Relaxed structures: PdSnSe3

In PdSnSe3, one Pd atom in 6 was replaced by Al or Ga. All runs used one cell of 30 atoms, in which the atoms and the lattice relaxed.

PdSnSe3 (C2/m), relaxed in rVV10:
{"group": "C2/m", "cell": {"a": 15.493, "b": 3.841, "c": 9.6, "beta": 107.03}, "sites": [["Pd", "4i", 0.1223, 0, 0.4708], ["Se", "4i", 0.0873, 0.5, 0.2938], ["Se", "4i", 0.1342, 0, 0.0073], ["Se", "4i", 0.1885, 0.5, 0.6397], ["Sn", "4i", 0.0893, 0.5, 0.82]]}

Al substituting for Pd in PdSnSe3 (C2/m), 1 in 6, relaxed in r2SCAN+rVV10:
30
Lattice="-0.9879 0 8.9999 -7.594 -5.6291 -1.6226 7.594 -5.6291 1.6226" pbc="T T T"
Se -3.054 -7.505 0.447
Se -3.009 -3.697 0.474
Sn -2.082 -9.4 1.816
Pd -6.618 -5.594 1.807
Sn -2.082 -5.61 1.816
Se 0.461 -9.31 1.923
Se 0.461 -5.701 1.923
Sn -1.967 -1.876 1.922
Se 0.58 -1.876 1.852
Se 4.585 -5.685 2.097
Pd 0.976 -3.788 3.429
Al 0.456 -7.505 3.801
Se -2.894 -9.377 4.259
Se -2.894 -5.633 4.259
Se -2.923 -1.876 4.311
Se 1.976 -1.876 4.653
Se 1.912 -9.358 4.753
Se 1.912 -5.653 4.753
Pd -1.733 -7.505 5.377
Pd -1.926 -3.761 5.546
Se -5.531 -5.677 6.875
Sn 1.045 -1.876 7.049
Se -1.469 -9.343 7.081
Se -1.469 -5.668 7.081
Se -1.503 -1.876 7.131
Sn 1.081 -9.397 7.183
Sn 1.081 -5.614 7.183
Pd 5.668 -5.621 7.168
Se 2.079 -7.505 8.535
Se 2.063 -3.705 8.497

Al substituting for Pd in PdSnSe3 (C2/m), 1 in 6, relaxed in rVV10:
30
Lattice="-0.9565 0 8.8985 -7.8149 -5.7543 -1.655 7.8149 -5.7543 1.655" pbc="T T T"
Se -3.135 -7.672 0.317
Se -3.074 -3.771 0.331
Sn -2.167 -9.617 1.735
Pd -6.754 -5.719 1.717
Sn -2.167 -5.727 1.735
Se 0.567 -1.918 1.815
Se 0.444 -9.518 1.883
Se 0.444 -5.827 1.883
Sn -2.057 -1.918 1.862
Se 4.741 -5.82 1.986
Pd 1.061 -3.872 3.372
Al 0.505 -7.672 3.757
Se -3.014 -9.583 4.239
Se -3.014 -5.761 4.239
Se -3.07 -1.918 4.305
Se 2.155 -1.918 4.549
Se 2.054 -9.553 4.677
Se 2.054 -5.792 4.677
Pd -1.752 -7.672 5.321
Pd -1.98 -3.838 5.501
Se -5.645 -5.817 6.875
Se -1.421 -9.557 7.018
Se -1.421 -5.787 7.018
Sn 1.163 -1.918 6.999
Se -1.459 -1.918 7.067
Sn 1.197 -9.612 7.171
Pd 5.835 -5.753 7.156
Sn 1.197 -5.733 7.171
Se 2.17 -3.774 8.53
Se 2.193 -7.672 8.574

Ga substituting for Pd in PdSnSe3 (C2/m), 1 in 6, spin-polarized, relaxed in r2SCAN+rVV10:
30
Lattice="-2.6142 0 9.2994 -7.5303 -5.6272 0.0004 7.5303 -5.6272 -0.0004" pbc="T T T"
Se -5.541 -5.671 0.016
Se 1.99 -3.707 0.015
Sn -1.782 -9.411 1.633
Sn -1.782 -5.594 1.633
Sn -1.78 -1.876 1.705
Se 0.496 -9.384 2.769
Se 0.496 -5.622 2.769
Se 0.549 -1.876 2.785
Se 3.815 -7.503 3.391
Se -3.653 -5.645 3.392
Se 3.877 -3.733 3.392
Pd -6.969 -5.614 4.389
Pd 0.561 -3.765 4.388
Ga -0.242 -7.503 4.5
Pd -2.9 -7.503 4.888
Pd 4.412 -5.63 4.902
Pd -3.118 -3.749 4.903
Se -6.349 -7.503 5.887
Se 1.095 -5.616 5.934
Se -6.435 -3.763 5.934
Se -3.077 -9.382 6.512
Se -3.077 -5.624 6.512
Se -3.101 -1.876 6.506
Sn -0.758 -1.876 7.573
Sn -0.773 -9.416 7.655
Sn -0.773 -5.59 7.655
Se -4.614 -7.503 9.29
Se -0.607 -7.503 9.296
Se 2.873 -5.664 9.284
Se -4.658 -3.715 9.285

Ga substituting for Pd in PdSnSe3 (C2/m), 1 in 6, spin-polarized, relaxed in rVV10 (doubtful):
30
Lattice="-2.6019 0 9.2941 -7.5503 -5.765 -0.0151 7.5503 -5.765 0.0151" pbc="T T T"
Se 1.998 -7.687 0.121
Se -5.592 -5.801 0.15
Se 1.959 -3.807 0.165
Sn -1.8 -9.646 1.543
Sn -1.8 -5.727 1.543
Sn -1.797 -1.922 1.609
Se 0.529 -9.626 2.733
Se 0.529 -5.748 2.733
Se 0.582 -1.922 2.759
Se 3.784 -7.687 3.381
Se -3.701 -5.779 3.363
Se 3.849 -3.829 3.378
Pd -6.943 -5.754 4.367
Pd 0.607 -3.854 4.382
Ga -0.246 -7.687 4.503
Pd -2.932 -7.687 4.891
Pd 4.409 -5.771 4.912
Pd -3.142 -3.837 4.897
Se -6.287 -7.687 5.877
Se 1.163 -5.734 5.968
Se -6.387 -3.874 5.953
Se -3.09 -9.619 6.532
Se -3.09 -5.755 6.532
Se -3.114 -1.922 6.521
Sn -0.74 -9.652 7.742
Sn -0.74 -5.721 7.742
Sn -0.715 -1.922 7.666
Se -4.636 -3.814 9.137
Se -4.602 -7.687 9.158
Se 2.914 -5.795 9.152
